Crystal record: MnAuNiIn (F-43m)

This crystal was built from MnPtNiIn (F-43m; itself made from Ni2MnGa by substitution) by replacing Pt by Au.

How was it computed?
The geometry is from PBEsol (GPAW, 600 eV cutoff) under symmetry constraints. Values from the machine-learned potential PET-OMat-S follow a separate relaxation.

Computing times, on virtual CPUs of a shared server
Method | k-points | One run
PBEsol (GPAW) | 10×10×10 | 4.1 min on 2 CPUs
revTPSS (VASP) | 10×10×10 | not given
PET-OMat-S | n/a | under 1 s on 1 CPU
One run is the wall time to compute the 4-atom cell from scratch, at fixed geometry with those k-points, plus any analysis of its bands, orbitals and charges, which differs between methods.

A machine-learned potential finds that this structure, once disturbed, distorts and gains at least 19 meV per atom. The density of states is a broadened average over interpolated bands, and can be 20% or more from the value at the Fermi level itself. The formation energy's elemental references include antiferromagnetic fcc Mn. The Fermi velocity is from interpolated bands, which at times puts it 10 to 20% too low. Bulk MnAuNiIn was computed with parallel spins. At its relaxed geometry under PBEsol, one antiparallel start ends about 85 meV per magnetic atom higher, and no other order was tried.

What does the calculation predict?
Property | Method and value
Formation energy (eV/atom) | PBEsol gives −0.007, PET-OMat-S gives −0.053
Spin moment per atom (μB) | PBEsol gives 1.00
Volume per atom (Å³) | PBEsol gives 15.40, PET-OMat-S gives 16.06
Density of states at E_F (states/eV per atom) | PBEsol gives 0.57
Mean Fermi velocity (10⁵ m/s) | PBEsol gives 5.8

It has no band gap in PBEsol, and the states at the Fermi level are mainly Ni d and Mn d.

What is known of its stability?
At 0 K, PET-OMat-S finds almost no stiffness against one strain.

Where are the atoms?
The crystal is cubic (F-43m). Its primitive cell in extended XYZ format, in Å:
4
Lattice="0 3.1346 3.1346 3.1346 0 3.1346 3.1346 3.1346 0" pbc="T T T"
Mn 3.135 3.135 3.135
Ni 1.567 1.567 1.567
In 0 0 0
Au 4.702 4.702 4.702